Relaxed structures: Mn3Co4Ge

Biaxial strain was applied to Mn3Co4Ge in the (100) plane. Positive strain is tensile. Indices refer to the conventional cell of the ordered crystal (I4/mmm). The atoms and the rest of the lattice relaxed, so that the only stress is the imposed one.

Mn3Co4Ge (I4/mmm), spin-polarized, relaxed in PBEsol:
{"group": "I4/mmm", "cell": {"a": 3.982, "c": 11.31}, "sites": [["Co", "8g", 0, 0.5, 0.1266], ["Ge", "2b", 0, 0, 0.5], ["Mn", "2a", 0, 0, 0], ["Mn", "4e", 0, 0, 0.251]]}

Mn3Co4Ge (I4/mmm), spin-polarized, relaxed in HSE06 (doubtful):
{"group": "I4/mmm", "cell": {"a": 4.182, "c": 11.949}, "sites": [["Co", "8g", 0, 0.5, 0.1233], ["Ge", "2b", 0, 0, 0.5], ["Mn", "2a", 0, 0, 0], ["Mn", "4e", 0, 0, 0.2542]]}

Mn3Co4Ge (I4/mmm), spin-polarized, relaxed in HISS (doubtful):
{"group": "I4/mmm", "cell": {"a": 4.271, "c": 12.696}, "sites": [["Co", "8g", 0, 0.5, 0.1222], ["Ge", "2b", 0, 0, 0.5], ["Mn", "2a", 0, 0, 0], ["Mn", "4e", 0, 0, 0.2533]]}

Mn3Co4Ge (I4/mmm), -0.8% biaxial strain in the (100) plane, spin-polarized, relaxed in r2SCAN:
{"group": "Immm", "cell": {"a": 3.984, "b": 4.036, "c": 11.305}, "sites": [["Co", "4j", 0, 0.5, 0.1254], ["Co", "4j", 0, 0.5, 0.3744], ["Ge", "2c", 0, 0, 0.5], ["Mn", "2a", 0, 0, 0], ["Mn", "4i", 0, 0, 0.2511]]}

Mn3Co4Ge (I4/mmm), -0.8% biaxial strain in the (100) plane, spin-polarized, relaxed in PBEsol:
{"group": "Immm", "cell": {"a": 3.951, "b": 4.005, "c": 11.22}, "sites": [["Co", "4j", 0, 0.5, 0.1264], ["Co", "4j", 0, 0.5, 0.3733], ["Ge", "2c", 0, 0, 0.5], ["Mn", "2a", 0, 0, 0], ["Mn", "4i", 0, 0, 0.251]]}

Mn3Co4Ge (I4/mmm), -0.8% biaxial strain in the (100) plane, spin-polarized, relaxed in HSE06 (doubtful):
{"group": "Immm", "cell": {"a": 4.147, "b": 4.197, "c": 11.853}, "sites": [["Co", "4j", 0, 0.5, 0.1231], ["Co", "4j", 0, 0.5, 0.3765], ["Ge", "2c", 0, 0, 0.5], ["Mn", "2a", 0, 0, 0], ["Mn", "4i", 0, 0, 0.2543]]}

Mn3Co4Ge (I4/mmm), +0.8% biaxial strain in the (100) plane, spin-polarized, relaxed in r2SCAN:
{"group": "Immm", "cell": {"a": 3.996, "b": 4.048, "c": 11.487}, "sites": [["Co", "4j", 0, 0.5, 0.1254], ["Co", "4j", 0, 0.5, 0.3744], ["Ge", "2c", 0, 0, 0.5], ["Mn", "2a", 0, 0, 0], ["Mn", "4i", 0, 0, 0.251]]}

Mn3Co4Ge (I4/mmm), +0.8% biaxial strain in the (100) plane, spin-polarized, relaxed in PBEsol:
{"group": "Immm", "cell": {"a": 3.96, "b": 4.014, "c": 11.401}, "sites": [["Co", "4j", 0, 0.5, 0.1266], ["Co", "4j", 0, 0.5, 0.3732], ["Ge", "2c", 0, 0, 0.5], ["Mn", "2a", 0, 0, 0], ["Mn", "4i", 0, 0, 0.2509]]}

Mn3Co4Ge (I4/mmm), +0.8% biaxial strain in the (100) plane, spin-polarized, relaxed in HSE06 (doubtful):
{"group": "Immm", "cell": {"a": 4.172, "b": 4.214, "c": 12.044}, "sites": [["Co", "4j", 0, 0.5, 0.1232], ["Co", "4j", 0, 0.5, 0.3764], ["Ge", "2c", 0, 0, 0.5], ["Mn", "2a", 0, 0, 0], ["Mn", "4i", 0, 0, 0.2541]]}

Mn3Co4Ge (I4/mmm), +1.6% biaxial strain in the (100) plane, spin-polarized, relaxed in r2SCAN:
{"group": "Immm", "cell": {"a": 3.976, "b": 4.08, "c": 11.578}, "sites": [["Co", "4j", 0, 0.5, 0.1252], ["Co", "4j", 0, 0.5, 0.3743], ["Ge", "2c", 0, 0, 0.5], ["Mn", "2a", 0, 0, 0], ["Mn", "4i", 0, 0, 0.251]]}

Mn3Co4Ge (I4/mmm), +1.6% biaxial strain in the (100) plane, spin-polarized, relaxed in PBEsol:
{"group": "Immm", "cell": {"a": 3.937, "b": 4.046, "c": 11.491}, "sites": [["Co", "4j", 0, 0.5, 0.1265], ["Co", "4j", 0, 0.5, 0.373], ["Ge", "2c", 0, 0, 0.5], ["Mn", "2a", 0, 0, 0], ["Mn", "4i", 0, 0, 0.2508]]}

Mn3Co4Ge (I4/mmm), +1.6% biaxial strain in the (100) plane, spin-polarized, relaxed in HISS (doubtful):
{"group": "Immm", "cell": {"a": 4.227, "b": 4.339, "c": 12.899}, "sites": [["Co", "4j", 0, 0.5, 0.1212], ["Co", "4j", 0, 0.5, 0.3769], ["Ge", "2c", 0, 0, 0.5], ["Mn", "2a", 0, 0, 0], ["Mn", "4i", 0, 0, 0.2532]]}

Mn3Co4Ge (I4/mmm), +1.6% biaxial strain in the (100) plane, other dimensions held, spin-polarized, relaxed in r2SCAN:
{"group": "Immm", "cell": {"a": 4.016, "b": 4.08, "c": 11.578}, "sites": [["Co", "4j", 0, 0.5, 0.1252], ["Co", "4j", 0, 0.5, 0.3745], ["Ge", "2c", 0, 0, 0.5], ["Mn", "2a", 0, 0, 0], ["Mn", "4i", 0, 0, 0.251]]}

Mn3Co4Ge (I4/mmm), +1.6% biaxial strain in the (100) plane, other dimensions held, spin-polarized, relaxed in PBEsol:
{"group": "Immm", "cell": {"a": 3.982, "b": 4.046, "c": 11.491}, "sites": [["Co", "4j", 0, 0.5, 0.1266], ["Co", "4j", 0, 0.5, 0.3731], ["Ge", "2c", 0, 0, 0.5], ["Mn", "2a", 0, 0, 0], ["Mn", "4i", 0, 0, 0.2509]]}

Mn3Co4Ge (I4/mmm), +1.6% biaxial strain in the (100) plane, other dimensions held, spin-polarized, relaxed in HSE06 (doubtful):
{"group": "Immm", "cell": {"a": 4.18, "b": 4.247, "c": 12.14}, "sites": [["Co", "4j", 0, 0.5, 0.1232], ["Co", "4j", 0, 0.5, 0.3761], ["Ge", "2c", 0, 0, 0.5], ["Mn", "2a", 0, 0, 0], ["Mn", "4i", 0, 0, 0.2539]]}
